YZnAl (Imm2)

This crystal was derived from YZnGa (P63/mmc) by relaxing it anew from a structure of space group Imm2, then replacing Ga by Al.

We optimised the atoms and lattice with plane-wave r2SCAN in VASP, keeping the symmetry. We then ran the hybrid HSE06 (VASP) on the result. For comparison we relaxed it with PBEsol (VASP) and the machine-learned potential PET-MAD-S 1.6.

Computing times, on virtual CPUs of a shared AMD EPYC server
Method | k-points | One run
r2SCAN (VASP) | 10×10×10 | 4.4 min on 8 CPUs
PBEsol (VASP) | 10×10×10 | 3.4 min on 2 CPUs
HSE06 (VASP) | 8×8×8 | 79 min on 16 CPUs
PET-MAD-S 1.6 | n/a | under 1 s on 1 CPU
One run is the wall time to compute the 6-atom cell from scratch, at fixed geometry with those k-points, plus any analysis of its bands, orbitals and charges, which differs between methods. HSE06 (VASP) takes its exact exchange from every second k-point along each axis.

HSE06 tends to make a metal's bands too wide and its moments too large, so a GGA is often nearer to measurement. The density of states is a broadened average over interpolated bands, and can be 20% or more from the value at the Fermi level itself.

The crystal is orthorhombic, Imm2 (No. 44), with a = 4.441 Å, b = 7.214 Å, c = 7.659 Å. Its sites are Zn 4d (0, 0.216, 0.650); Al 4d (0, 0.283, 0.319); Y 2a (0, 0, 0.007), 2b (1/2, 0, 0.459).

At 0 K, PET-MAD-S 1.6 finds no imaginary vibration in a supercell of 48 atoms.

Property | Method and value
Formation energy (eV/atom) | r2SCAN gives −0.533, PBEsol gives −0.485, PET-MAD-S 1.6 gives −0.543
Volume per atom (Å³) | r2SCAN gives 20.44, PBEsol gives 19.89, PET-MAD-S 1.6 gives 20.41
Bulk modulus (GPa) | PET-MAD-S 1.6 gives 68
Density of states at E_F (states/eV per atom) | r2SCAN gives 0.59, HSE06 gives 0.49, PBEsol gives 0.67

It has no band gap in r2SCAN, and the states at the Fermi level are mainly Y d. It has none in HSE06 either.